Relaxed structures: BaLaScO4

In BaLaScO4, every Ba atom was replaced by Sr or Pb. Each began in the structure of BaLaScO4, and the atoms and the lattice relaxed within its symmetry.

SrLaScO4 (I4mm), unstable to distortion according to a learned potential, relaxed in PBEsol (Quantum ESPRESSO):
{"group": "I4mm", "cell": {"a": 4.003, "c": 12.471}, "sites": [["La", "2a", 0, 0, 0.6405], ["O", "2a", 0, 0, 0.1691], ["O", "2a", 0, 0, 0.8243], ["O", "4b", 0, 0.5, 0.0077], ["Sc", "2a", 0, 0, 0.9953], ["Sr", "2a", 0, 0, 0.3556]]}
